Computed properties of In5GaAs2Sb4 (P3m1)

In5GaAs2Sb4 was derived from In5AlAs2Sb4 (P3m1; itself made from InSb by substitution) by replacing Al by Ga.

Method
Our DFT code relaxed the cell in r2SCAN, with our DFT code's soft PAW datasets, plane waves to 500 eV, Gaussian smearing of 0.02 eV. A copy was also relaxed with PBEsol (our DFT code) and the hybrid HISS+SOC (our DFT code).

Computing times, on virtual CPUs of a shared AMD EPYC server
Method | k-points | One run
r2SCAN (our DFT code) | 6×6×1 | 55 s on 1 CPU
r2SCAN (VASP) | 6×6×1 | not given
PBEsol (our DFT code) | 6×6×1 | 27 s on 1 CPU
SCAN (GPAW) | 6×6×1 | not given
HISS+SOC (our DFT code) | 4×4×1 | 2.8 min on 8 CPUs
One run is the wall time to compute the 12-atom cell from scratch, at fixed geometry with those k-points, plus any analysis of its bands, orbitals and charges, which differs between methods. Semilocal runs correct the energies, forces and stresses of HISS+SOC (our DFT code) for a coarse k-mesh, and a single run's time leaves them out.

The hardness isn't simulated, but is estimated as 0.151 times the shear modulus, by Teter's empirical rule. In tests on known covalent crystals, that was typically within 20% of the measured hardness, and at times 50% off. It leaves out the hardening of real samples by alloying, dopants and other defects. HISS is a doubly range-separated hybrid on PBE, with exact exchange only at middle range.

Properties
Property | r2SCAN | PBEsol | HISS+SOC
Formation energy (eV/atom) | −0.240 | −0.078 | n/a
Volume per atom (Å³) | 32.02 | 31.54 | 31.25
Bulk modulus (GPa) | n/a | 46 | n/a
Vickers hardness estimate (GPa) | n/a | 3.4 | n/a

It has no band gap in r2SCAN. The hybrid HSE06 in our DFT code has no result, as its electronic state failed the program's own checks. The hybrid HSE06 in the program VASP has no result, as it failed a test of convergence.

Stability
At 0 K, r2SCAN finds no imaginary vibration at the zone centre.

Structure
The crystal is trigonal, P3m1 (No. 156), with a = 4.490 Å, c = 22.007 Å. Its sites are Ga 1a (0, 0, 0.4989); As 1b (1/3, 2/3, 0.5284), 1a (0, 0, 0.3869); In 1a (0, 0, 0.9997), 1c (2/3, 1/3, 0.8239), 1b (1/3, 2/3, 0.6484), 1c (2/3, 1/3, 0.3515), 1b (1/3, 2/3, 0.1754); Sb 1a (0, 0, 0.8715), 1c (2/3, 1/3, 0.6961), 1c (2/3, 1/3, 0.2222), 1b (1/3, 2/3, 0.0469).